Relaxed structures: In3Al2As5

One point defect at a time was put into In3Al2As5: As vacancy (next to 4 In); As vacancy (next to 2 Al and 2 In); In vacancy (site 1 of 2). The perfect cell has 30 atoms. Its lattice was held, and the atoms relaxed.

A neutral As vacancy (next to 4 In) in In3Al2As5 (I-4m2), 30-atom cell, relaxed in r2SCAN:
29
Lattice="4.1926 4.1926 0 4.1926 -8.3853 0 -2.0963 -2.0963 -14.8491" pbc="T T T"
As 4.17 -8.383 -14.839
As 0 -4.193 -14.799
As 4.216 -4.195 -14.839
Al 2.147 -4.189 -13.457
Al 2.045 -0.003 -13.457
Al 2.096 -8.385 -13.428
As 2.083 -6.269 -12.1
As 2.096 -2.096 -12.11
As 2.11 2.076 -12.1
In 4.193 -6.289 -10.533
In 0.018 -2.572 -10.506
In 4.175 -1.62 -10.506
As 4.103 -4.007 -9.06
As 0.09 -0.186 -9.06
In 1.931 -4.174 -7.484
In 6.289 -4.193 -7.506
In 2.261 -0.019 -7.484
As 2.091 -6.292 -5.912
As 2.096 -2.096 -5.874
As 2.101 2.099 -5.912
In 4.193 -6.289 -4.316
In 4.208 -2.118 -4.298
In 4.177 2.118 -4.298
As 4.19 -8.378 -2.697
As 4.195 -4.2 -2.697
As 4.193 0 -2.703
Al 6.289 -4.193 -1.352
Al 2.099 -4.182 -1.343
Al 2.094 -0.01 -1.343

A neutral As vacancy (next to 4 In) in In3Al2As5 (I-4m2), 30-atom cell, relaxed in PBEsol:
29
Lattice="4.1871 4.1871 0 4.1871 -8.3741 0 -2.0935 -2.0935 -14.7775" pbc="T T T"
As 4.165 -8.366 -14.745
As 0 -4.187 -14.731
As 4.209 -4.195 -14.745
Al 2.129 -4.165 -13.366
Al 2.058 -0.022 -13.366
Al 2.094 -8.374 -13.329
As 2.025 -6.237 -12.009
As 2.094 -2.094 -11.964
As 2.163 2.05 -12.009
In 4.187 -6.281 -10.542
In 0.027 -2.468 -10.29
In 4.16 -1.719 -10.29
As 4.172 -4.091 -9.006
As 0.015 -0.096 -9.006
In 1.934 -4.161 -7.6
In 2.253 -0.026 -7.6
In 6.281 -4.187 -7.385
As 2.058 -6.216 -5.913
As 2.094 -2.094 -5.948
As 2.129 2.029 -5.913
In 4.187 -6.281 -4.343
In 4.17 -2.112 -4.307
In 4.204 2.112 -4.307
As 4.181 -8.362 -2.714
As 4.193 -4.2 -2.714
As 4.187 0 -2.702
Al 2.103 -4.188 -1.342
Al 6.281 -4.187 -1.35
Al 2.084 0.001 -1.342

A neutral As vacancy (next to 2 Al and 2 In) in In3Al2As5 (I-4m2), 30-atom cell, relaxed in r2SCAN:
29
Lattice="4.1926 4.1926 0 4.1926 -8.3853 0 -2.0963 -2.0963 -14.8491" pbc="T T T"
As 0 0 -14.804
As -0.034 -4.171 -14.743
As 4.226 -4.214 -14.743
Al 2.15 -8.196 -13.416
Al 2.096 -4.193 -13.407
Al 2.043 -0.189 -13.416
As 2.205 -6.229 -12.007
As 1.988 -2.156 -12.007
In 4.666 -6.426 -10.828
In -0.473 -1.959 -10.828
In 4.193 -2.096 -10.458
As 4.252 -4.331 -9.1
As 0 0 -9.065
As 4.133 0.138 -9.1
In 2.096 -4.193 -7.558
In 6.298 -4.145 -7.462
In 2.087 -0.048 -7.462
As 2.085 -6.246 -5.873
As 2.108 -2.14 -5.873
As 2.096 2.096 -5.889
In 4.201 -6.264 -4.301
In 4.193 -2.096 -4.28
In 4.185 2.071 -4.301
As 0 0 -2.698
As 4.191 -4.181 -2.644
As 4.195 -0.012 -2.644
Al 2.096 -4.193 -1.286
Al 6.307 -4.174 -1.333
Al 2.078 -0.018 -1.333

A neutral As vacancy (next to 2 Al and 2 In) in In3Al2As5 (I-4m2), 30-atom cell, relaxed in PBEsol:
29
Lattice="4.1871 4.1871 0 4.1871 -8.3741 0 -2.0935 -2.0935 -14.7775" pbc="T T T"
As -0.043 -4.16 -14.658
As 4.23 -4.214 -14.658
As 0 0 -14.713
Al 2.15 -8.234 -13.3
Al 2.094 -4.187 -13.347
Al 2.037 -0.14 -13.3
As 2.199 -6.222 -11.935
As 1.988 -2.152 -11.935
In 4.671 -6.423 -10.819
In -0.484 -1.951 -10.819
In 4.187 -2.094 -10.389
As 4.252 -4.348 -9.071
As 4.122 0.161 -9.071
As 0 0 -9.049
In 2.094 -4.187 -7.536
In 6.292 -4.137 -7.437
In 2.082 -0.05 -7.437
As 2.081 -6.235 -5.855
As 2.106 -2.139 -5.855
As 2.094 2.094 -5.872
In 4.195 -6.255 -4.282
In 4.187 -2.094 -4.262
In 4.179 2.068 -4.282
As 0 0 -2.688
As 4.181 -4.175 -2.634
As 4.194 -0.012 -2.634
Al 2.094 -4.187 -1.262
Al 6.294 -4.173 -1.317
Al 2.081 -0.014 -1.317

A neutral In vacancy (site 1 of 2) in In3Al2As5 (I-4m2), 30-atom cell, relaxed in r2SCAN:
29
Lattice="4.1926 4.1926 0 4.1926 -8.3853 0 -2.0963 -2.0963 -14.8491" pbc="T T T"
As 4.194 -8.374 -14.823
As -0.001 -4.204 -14.823
As 4.193 -4.193 -14.796
Al 2.118 -8.415 -13.417
Al 2.074 -4.163 -13.417
Al 2.096 0 -13.416
As 2.096 -6.289 -12.105
As 1.938 -2.081 -12.067
As 2.255 2.081 -12.067
In 4.279 -6.387 -10.522
In 4.107 -1.998 -10.522
As 0.025 -0.287 -9.158
As 4.167 0.287 -9.158
As 4.193 -4.193 -8.988
In 2.001 -4.181 -7.501
In 6.384 -4.204 -7.501
In 2.096 0 -7.544
As 2.096 -6.289 -5.89
As 6.277 -6.298 -5.884
As 2.108 -2.087 -5.884
In 4.191 -6.278 -4.299
In 4.194 -2.107 -4.299
In 4.193 2.096 -4.31
As 4.189 -8.381 -2.69
As 4.193 -4.193 -2.68
As 4.196 -0.005 -2.69
Al 2.096 -4.197 -1.329
Al 6.29 -4.188 -1.329
Al 2.096 0 -1.334

A neutral In vacancy (site 1 of 2) in In3Al2As5 (I-4m2), 30-atom cell, relaxed in PBEsol:
29
Lattice="4.1871 4.1871 0 4.1871 -8.3741 0 -2.0935 -2.0935 -14.7775" pbc="T T T"
As 4.195 -8.359 -14.725
As -0.008 -4.202 -14.725
As 4.187 -4.187 -14.691
Al 2.122 -8.423 -13.312
Al 2.065 -4.138 -13.312
Al 2.094 0 -13.296
As 2.094 -6.281 -12.025
As 1.842 -2.073 -11.919
As 2.345 2.073 -11.919
In 4.286 -6.393 -10.466
In 4.088 -1.981 -10.466
As -0.033 -3.793 -9.203
As 0.033 -0.394 -9.203
As 4.187 -4.187 -8.949
In 2.094 0 -7.566
In 1.965 -4.167 -7.499
In 6.41 -4.207 -7.499
As 2.094 -6.281 -5.895
As 2.106 -2.072 -5.885
As 2.081 2.072 -5.885
In 4.183 -6.267 -4.295
In 4.191 -2.107 -4.295
In 4.187 2.094 -4.305
As 4.182 -8.367 -2.684
As 4.187 -4.187 -2.674
As 4.192 -0.008 -2.684
Al 2.095 -4.196 -1.31
Al 6.279 -4.178 -1.31
Al 2.094 0 -1.314
